Relaxed structures: Co5Ni4

Shear strain was applied to Co5Ni4 between [001] and [110]. The strain is the decrease of the right angle between them, in hundredths of a radian. Indices refer to the conventional cell of the ordered crystal (I4/mmm). On the cubic axes of the simpler crystal in which Co and Ni aren't told apart, [001] is of the type <100> and [110] is of the type <100>. Only the atoms relaxed in the strained cells.

Co5Ni4 (I4/mmm), +0.75% shear strain between [001] and [110], spin-polarized, relaxed in PBEsol (VASP):
{"group": "C2/m", "cell": {"a": 3.465, "b": 10.371, "c": 5.455, "beta": 108.09}, "sites": [["Co", "2a", 0, 0, 0], ["Co", "4g", 0, 0.3341, 0], ["Co", "4i", 0.1657, 0.5, 0.3318], ["Ni", "8j", 0.1657, 0.1658, 0.3317]]}

Co5Ni4 (I4/mmm), +1.5% shear strain between [001] and [110], spin-polarized, relaxed in PBEsol (VASP):
{"group": "C2/m", "cell": {"a": 3.465, "b": 10.371, "c": 5.443, "beta": 107.7}, "sites": [["Co", "2a", 0, 0, 0], ["Co", "4g", 0, 0.3341, 0], ["Co", "4i", 0.1656, 0.5, 0.3318], ["Ni", "8j", 0.1655, 0.1658, 0.3317]]}

Co5Ni4 (I4/mmm), +2.25% shear strain between [001] and [110], spin-polarized, relaxed in PBEsol (VASP):
{"group": "C2/m", "cell": {"a": 3.465, "b": 10.371, "c": 5.43, "beta": 107.31}, "sites": [["Co", "2a", 0, 0, 0], ["Co", "4g", 0, 0.3341, 0], ["Co", "4i", 0.1654, 0.5, 0.3318], ["Ni", "8j", 0.1653, 0.1658, 0.3317]]}
